Monoclinic Lu2TaNbN4O2 from first principles

This crystal was built from YNbN2O (Pmc21) by replacing 50% of the Nb by Ta in an ordered pattern, then replacing Y by Lu.

We optimised the atoms and lattice with plane-wave HSE06 in our DFT code, keeping the symmetry. For comparison we relaxed it with r2SCAN (our DFT code) and the machine-learned potential MACE-MPA-0.

Computing times, on virtual CPUs of a shared AMD EPYC server
Method | k-points | One run
HSE06 (our DFT code) | 7×4×5 | 2.2 min on 2 CPUs
HSE06 (VASP) | 5×3×3 | not given
r2SCAN (our DFT code) | 7×4×5 | 67 s on 1 CPU
LAK (VASP) | 7×4×5 | not given
B3LYP (our DFT code) | 4×3×3 | 57 s on 1 CPU
MACE-MPA-0 | n/a | under 1 s on 1 CPU
One run is the wall time to compute the 10-atom cell from scratch, at fixed geometry with those k-points, plus any analysis of its bands, orbitals and charges, which differs between methods. Semilocal runs correct the energies, forces and stresses of HSE06 (VASP) for a coarse k-mesh, and a single run's time leaves them out.

Property | HSE06 | r2SCAN | MACE-MPA-0
Band gap (eV) | 3.59 | 2.77 | n/a
Formation energy (eV/atom) | −1.952 | −2.108 | −1.973
Volume per atom (Å³) | 12.70 | 12.76 | 12.89
Bulk modulus (GPa) | n/a | n/a | 150
Harmonic-mean electron mass (m_e) | 1.502 | 1.476 | n/a

In HSE06 the gap is nearly direct.

At 0 K, PBEsol in our DFT code finds no imaginary vibration at the zone centre, though MACE-MPA-0 finds it unstable, with imaginary vibration in a supercell of 80 atoms (down to 47i cm⁻¹).

data_Lu2TaNbN4O2
_symmetry_space_group_name_H-M 'Pm'
_symmetry_Int_Tables_number 6
_cell_length_a 5.752
_cell_length_b 3.588
_cell_length_c 6.156
_cell_angle_alpha 90
_cell_angle_beta 90.96
_cell_angle_gamma 90
loop_
_atom_site_label
_atom_site_fract_x
_atom_site_fract_y
_atom_site_fract_z
N1 0.3975 0 0.8043
N2 0.8865 0 0.2003
N3 0.106 0.5 0.5917
N4 0.5998 0.5 0.4042
O1 0.7452 0.5 0.8746
O2 0.2267 0.5 0.1109
Lu1 0.0017 0 0.8441
Lu2 0.4933 0 0.1677
Ta1 0.4613 0.5 0.6833
Nb1 0.9549 0.5 0.319